Relaxed structures: BaZrIn6

A uniaxial stress strained BaZrIn6 along [001]. Positive strain is tensile. The atoms and the rest of the lattice relaxed, so that the only stress is the imposed one.

BaZrIn6 (P4/mmm), -1% uniaxial strain along [001], relaxed in PBEsol (GPAW):
{"group": "P4/mmm", "cell": {"a": 4.653, "c": 9.211}, "sites": [["Ba", "1a", 0, 0, 0], ["In", "1c", 0.5, 0.5, 0], ["In", "1d", 0.5, 0.5, 0.5], ["In", "4i", 0, 0.5, 0.2704], ["Zr", "1b", 0, 0, 0.5]]}

BaZrIn6 (P4/mmm), +1% uniaxial strain along [001], relaxed in PBEsol (GPAW):
{"group": "P4/mmm", "cell": {"a": 4.625, "c": 9.397}, "sites": [["Ba", "1a", 0, 0, 0], ["In", "1c", 0.5, 0.5, 0], ["In", "1d", 0.5, 0.5, 0.5], ["In", "4i", 0, 0.5, 0.2708], ["Zr", "1b", 0, 0, 0.5]]}

BaZrIn6 (P4/mmm), +2% uniaxial strain along [001], relaxed in PBEsol (GPAW):
{"group": "P4/mmm", "cell": {"a": 4.612, "c": 9.49}, "sites": [["Ba", "1a", 0, 0, 0], ["In", "1c", 0.5, 0.5, 0], ["In", "1d", 0.5, 0.5, 0.5], ["In", "4i", 0, 0.5, 0.2711], ["Zr", "1b", 0, 0, 0.5]]}

BaZrIn6 (P4/mmm), +2% uniaxial strain along [001], other dimensions held, relaxed in PBEsol (GPAW):
{"group": "P4/mmm", "cell": {"a": 4.639, "c": 9.49}, "sites": [["Ba", "1a", 0, 0, 0], ["In", "1c", 0.5, 0.5, 0], ["In", "1d", 0.5, 0.5, 0.5], ["In", "4i", 0, 0.5, 0.2716], ["Zr", "1b", 0, 0, 0.5]]}
